Relaxed structures: Co3NiSi8

One point defect at a time was put into Co3NiSi8: Co vacancy (site 2 of 2); Ni interstitial. The perfect cell has 24 atoms. Its lattice was held, and the atoms relaxed.

A neutral Co vacancy (site 2 of 2) in Co3NiSi8 (I4/mmm), 24-atom cell, relaxed in LDA (VASP):
{"group": "Cmmm", "cell": {"a": 7.484, "b": 10.606, "c": 7.484}, "sites": [["Co", "2d", 0, 0, 0.5], ["Co", "8m", 0.25, 0.25, 0.2449], ["Ni", "2a", 0, 0, 0], ["Ni", "2c", 0, 0.5, 0.5], ["Si", "8n", 0, 0.1256, 0.2526], ["Si", "8n", 0, 0.3756, 0.245], ["Si", "8p", 0.2425, 0.3801, 0], ["Si", "8q", 0.2459, 0.1278, 0.5]]}
